Relaxed structures: LiNbO3

In LiNbO3, every Li atom was replaced by K or Cu. Each began in the structure of LiNbO3, and the atoms and the lattice relaxed within its symmetry.

CuNbO3 (R-3c), unstable to distortion according to a learned potential, relaxed in PBEsol (VASP):
{"group": "R-3c", "cell": {"a": 5.148, "c": 14.26}, "sites": [["Cu", "6a", 0, 0, 0.25], ["Nb", "6b", 0, 0, 0], ["O", "18e", 0, 0.3797, 0.75]]}
